Relaxed structures: LuPrSn6

Biaxial strain was applied to LuPrSn6 in the (001) plane. Positive strain is tensile. The atoms and the rest of the lattice relaxed, so that the only stress is the imposed one.

LuPrSn6 (P4/mmm), -0.8% biaxial strain in the (001) plane, spin-polarized, relaxed in PBE (VASP):
{"group": "P4/mmm", "cell": {"a": 4.705, "c": 9.464}, "sites": [["Lu", "1b", 0, 0, 0.5], ["Pr", "1a", 0, 0, 0], ["Sn", "1c", 0.5, 0.5, 0], ["Sn", "1d", 0.5, 0.5, 0.5], ["Sn", "4i", 0, 0.5, 0.2555]]}

LuPrSn6 (P4/mmm), +0.8% biaxial strain in the (001) plane, spin-polarized, relaxed in PBE (VASP):
{"group": "P4/mmm", "cell": {"a": 4.781, "c": 9.262}, "sites": [["Lu", "1b", 0, 0, 0.5], ["Pr", "1a", 0, 0, 0], ["Sn", "1c", 0.5, 0.5, 0], ["Sn", "1d", 0.5, 0.5, 0.5], ["Sn", "4i", 0, 0.5, 0.2561]]}

LuPrSn6 (P4/mmm), +1.6% biaxial strain in the (001) plane, spin-polarized, relaxed in PBE (VASP):
{"group": "P4/mmm", "cell": {"a": 4.819, "c": 9.181}, "sites": [["Lu", "1b", 0, 0, 0.5], ["Pr", "1a", 0, 0, 0], ["Sn", "1c", 0.5, 0.5, 0], ["Sn", "1d", 0.5, 0.5, 0.5], ["Sn", "4i", 0, 0.5, 0.2564]]}

LuPrSn6 (P4/mmm), +1.6% biaxial strain in the (001) plane, other dimensions held, spin-polarized, relaxed in PBE (VASP):
{"group": "P4/mmm", "cell": {"a": 4.819, "c": 9.359}, "sites": [["Lu", "1b", 0, 0, 0.5], ["Pr", "1a", 0, 0, 0], ["Sn", "1c", 0.5, 0.5, 0], ["Sn", "1d", 0.5, 0.5, 0.5], ["Sn", "4i", 0, 0.5, 0.2565]]}
